NaLiB2Cl8 (Amm2)

This crystal was modelled from NaLiB2F8 (Amm2; itself made from NaBF4 by substitution) by replacing F by Cl.

How was it computed?
PBEsol: plane-wave DFT (VASP), gave the structure
HSE06@PBE: hybrid DFT (GPAW), at the PBEsol geometry

Computing times, on virtual CPUs of a shared server
Method | k-points | One run
PBEsol (VASP) | 3×5×5 | not given
HSE06@PBE (GPAW) | 2×3×3 | 2.2 min on 4 CPUs
One run is the wall time to compute the 12-atom cell from scratch, at fixed geometry with those k-points, plus any analysis of its bands, orbitals and charges, which differs between methods.

A machine-learned potential finds that this structure, once disturbed, distorts and gains at least 12 meV per atom. The HSE06@PBE k-mesh misses a band edge, which was reached by a step of 0.11 eV along the PBEsol bands.

Where are the atoms?
The crystal is orthorhombic (Amm2). Its primitive cell in POSCAR format:
NaLiB2Cl8
1.0
0 -8.4038 0
-4.2002 0 3.9296
-4.2002 0 -3.9296
Li B Cl Na
1 2 8 1
Direct
0 0.3951 0.3951
0.5 0.1706 0.1706
0 0.8022 0.8022
0.3212 0.2984 0.2984
0.8247 0.6671 0.6671
0.6788 0.2984 0.2984
0.1753 0.6671 0.6671
0 0.1219 0.7475
0.5 0.8489 0.2319
0 0.7475 0.1219
0.5 0.2319 0.8489
0.5 0.751 0.751

Na has 6 Cl at 2.82 to 3.00 Å; Li has 6 Cl at 2.48 to 2.82 Å; B has 4 Cl at 1.84 to 1.86 Å.

What does the calculation predict?
Property | Method and value
Band gap (eV) | PBEsol gives 5.43, HSE06@PBE gives 6.93
Formation energy (eV/atom) | PBEsol gives −1.246
Volume per atom (Å³) | PBEsol gives 23.12
Harmonic-mean electron mass (m_e) | PBEsol gives 0.483

In PBEsol the gap is indirect; the valence edge is mainly Cl p; the conduction edge is mainly Cl s and Na s. Local-orbital PBE in the program SIESTA disagrees on the harmonic-mean electron mass, giving 0.659 m_e. The machine-learned potential PET-MAD-S 1.6 has no result, as it relaxes the crystal to another structure.